Relaxed structures: In2GeSiO7

A uniaxial stress strained In2GeSiO7 along [010]. Positive strain is tensile. Indices refer to the conventional cell of the ordered crystal (Cm). The atoms and the rest of the lattice relaxed, so that the only stress is the imposed one.

In2GeSiO7 (Cm), -2% uniaxial strain along [010], relaxed in PBEsol (VASP):
{"group": "Cm", "cell": {"a": 6.643, "b": 8.595, "c": 4.879, "beta": 101.69}, "sites": [["Ge", "2a", 0.2366, 0, 0.4106], ["In", "4b", 0.0031, 0.3049, 0.0001], ["O", "2a", 0.0886, 0.5, 0.3009], ["O", "2a", 0.3867, 0, 0.7488], ["O", "2a", 0.484, 0.5, 0.4644], ["O", "4b", 0.2465, 0.1718, 0.2185], ["O", "4b", 0.2653, 0.3436, 0.7773], ["Si", "2a", 0.2742, 0.5, 0.5835]]}

In2GeSiO7 (Cm), -1% uniaxial strain along [010], relaxed in PBEsol (VASP):
{"group": "Cm", "cell": {"a": 6.622, "b": 8.683, "c": 4.864, "beta": 101.84}, "sites": [["Ge", "2a", 0.2368, 0, 0.4081], ["In", "4b", 0.0032, 0.3059, 0.9999], ["O", "2a", 0.0873, 0.5, 0.302], ["O", "2a", 0.3864, 0, 0.749], ["O", "2a", 0.4836, 0.5, 0.4628], ["O", "4b", 0.2458, 0.1711, 0.2175], ["O", "4b", 0.2664, 0.3447, 0.779], ["Si", "2a", 0.2748, 0.5, 0.5853]]}

In2GeSiO7 (Cm), +1% uniaxial strain along [010], relaxed in PBEsol (VASP):
{"group": "Cm", "cell": {"a": 6.58, "b": 8.858, "c": 4.833, "beta": 102.17}, "sites": [["Ge", "2a", 0.2371, 0, 0.4032], ["In", "4b", 0.0034, 0.3078, 0.9996], ["O", "2a", 0.0848, 0.5, 0.3038], ["O", "2a", 0.3864, 0, 0.7494], ["O", "2a", 0.4828, 0.5, 0.4601], ["O", "4b", 0.2443, 0.1698, 0.2153], ["O", "4b", 0.2687, 0.3467, 0.7824], ["Si", "2a", 0.2759, 0.5, 0.589]]}

In2GeSiO7 (Cm), +2% uniaxial strain along [010], relaxed in PBEsol (VASP):
{"group": "Cm", "cell": {"a": 6.555, "b": 8.946, "c": 4.817, "beta": 102.29}, "sites": [["Ge", "2a", 0.2377, 0, 0.4008], ["In", "4b", 0.0036, 0.3086, 0.9994], ["O", "2a", 0.0832, 0.5, 0.305], ["O", "2a", 0.386, 0, 0.7499], ["O", "2a", 0.4824, 0.5, 0.4582], ["O", "4b", 0.2437, 0.1693, 0.2144], ["O", "4b", 0.2698, 0.3477, 0.7839], ["Si", "2a", 0.2765, 0.5, 0.5907]]}

In2GeSiO7 (Cm), +2% uniaxial strain along [010], other dimensions held, relaxed in PBEsol (VASP):
{"group": "Cm", "cell": {"a": 6.6, "b": 8.946, "c": 4.848, "beta": 102.0}, "sites": [["Ge", "2a", 0.236, 0, 0.4025], ["In", "4b", 0.0032, 0.3087, 0.9993], ["O", "2a", 0.087, 0.5, 0.3036], ["O", "2a", 0.3882, 0, 0.7465], ["O", "2a", 0.4842, 0.5, 0.4662], ["O", "4b", 0.2424, 0.1679, 0.212], ["O", "4b", 0.2688, 0.3475, 0.7838], ["Si", "2a", 0.2757, 0.5, 0.591]]}
